Relaxed structures: SnGeSi6

In SnGeSi6, every Ge atom was replaced by C or Pb. Each began in the structure of SnGeSi6, and the atoms and the lattice relaxed within its symmetry.

SnGeSi6 (R3m), relaxed in PW91 (VASP):
{"group": "R3m", "cell": {"a": 8.001, "c": 9.766}, "sites": [["Ge", "3a", 0, 0, 0.0117], ["Si", "9b", 0.0165, 0.5083, 0.9962], ["Si", "9b", 0.1688, 0.3375, 0.0843], ["Sn", "3a", 0, 0, 0.7467]]}

SnGeSi6 (R3m), relaxed in LDA (CP2K):
{"group": "R3m", "cell": {"a": 7.839, "c": 9.581}, "sites": [["Ge", "3a", 0, 0, 0.0107], ["Si", "9b", 0.0149, 0.5074, 0.9966], ["Si", "9b", 0.1681, 0.3361, 0.0841], ["Sn", "3a", 0, 0, 0.7474]]}

SnCSi6 (R3m), relaxed in LDA (CP2K):
{"group": "R3m", "cell": {"a": 7.399, "c": 9.16}, "sites": [["C", "3a", 0, 0, 0.0129], ["Si", "9b", 0.02, 0.51, 0.9959], ["Si", "9b", 0.0369, 0.5184, 0.7437], ["Sn", "3a", 0, 0, 0.7682]]}

SnPbSi6 (R3m), relaxed in PW91 (VASP):
{"group": "R3m", "cell": {"a": 8.246, "c": 9.972}, "sites": [["Pb", "3a", 0, 0, 0.0116], ["Si", "9b", 0.016, 0.508, 0.997], ["Si", "9b", 0.1772, 0.3543, 0.0876], ["Sn", "3a", 0, 0, 0.7348]]}

SnPbSi6 (R3m), relaxed in LDA (CP2K):
{"group": "R3m", "cell": {"a": 8.036, "c": 9.765}, "sites": [["Pb", "3a", 0, 0, 0.0103], ["Si", "9b", 0.0144, 0.5072, 0.9971], ["Si", "9b", 0.1753, 0.3507, 0.0871], ["Sn", "3a", 0, 0, 0.737]]}

SnPbSi6 (R3m), held on the lattice of SnGeSi6, relaxed in PBE (GPAW):
{"group": "R3m", "cell": {"a": 7.997, "c": 9.761}, "sites": [["Pb", "3a", 0, 0, 0.0092], ["Si", "9b", 0.0179, 0.5089, 0.9975], ["Si", "9b", 0.1761, 0.3521, 0.0889], ["Sn", "3a", 0, 0, 0.7316]]}

SnPbSi6 (R3m), held on the lattice of SnGeSi6, relaxed in LDA (CP2K):
{"group": "R3m", "cell": {"a": 7.84, "c": 9.577}, "sites": [["Pb", "3a", 0, 0, 0.0096], ["Si", "9b", 0.0156, 0.5078, 0.997], ["Si", "9b", 0.1754, 0.3508, 0.0879], ["Sn", "3a", 0, 0, 0.7359]]}
